Crystal record: ReSTe (P3m1)

ReSTe was modelled from MoSTe (P3m1; itself made from MoS2 by substitution) by replacing Mo by Re.

PBE+D3(BJ): plane-wave DFT (VASP), gave the structure

Computing times, on virtual CPUs of a shared server
Method | k-points | One run
PBE+D3(BJ) (VASP) | 10×10×1 | 5.3 min on 1 CPU
One run is the wall time to compute the 12-atom cell from scratch, at fixed geometry with those k-points, plus any analysis of its bands, orbitals and charges, which differs between methods.

A machine-learned potential finds that this structure, once disturbed, distorts and gains at least 59 meV per atom. The density of states is a broadened average over interpolated bands, and can be 20% or more from the value at the Fermi level itself. The formation energy's elemental references include the S8 molecule.

data_ReSTe
_symmetry_space_group_name_H-M 'P3m1'
_symmetry_Int_Tables_number 156
_cell_length_a 3.278
_cell_length_b 3.278
_cell_length_c 25.939
_cell_angle_alpha 90
_cell_angle_beta 90
_cell_angle_gamma 120
loop_
_atom_site_label
_atom_site_fract_x
_atom_site_fract_y
_atom_site_fract_z
S1 0 0 0.6726
S2 0 0 0.5597
S3 0 0 0.1984
S4 0.3333 0.6667 0.4481
Re1 0 0 0.8625
Re2 0.3333 0.6667 0.616
Re3 0 0 0.3935
Re4 0.3333 0.6667 0.144
Te1 0.3333 0.6667 0.7877
Te2 0.3333 0.6667 0.9374
Te3 0.3333 0.6667 0.315
Te4 0 0 0.0652

Property | PBE+D3(BJ)
Formation energy (eV/atom) | −0.072
Volume per atom (Å³) | 20.11
Density of states within 0.4 eV of E_F (states/eV per atom) | 0.71

It has no band gap in PBE+D3(BJ), and the states at the Fermi level are mainly Re d.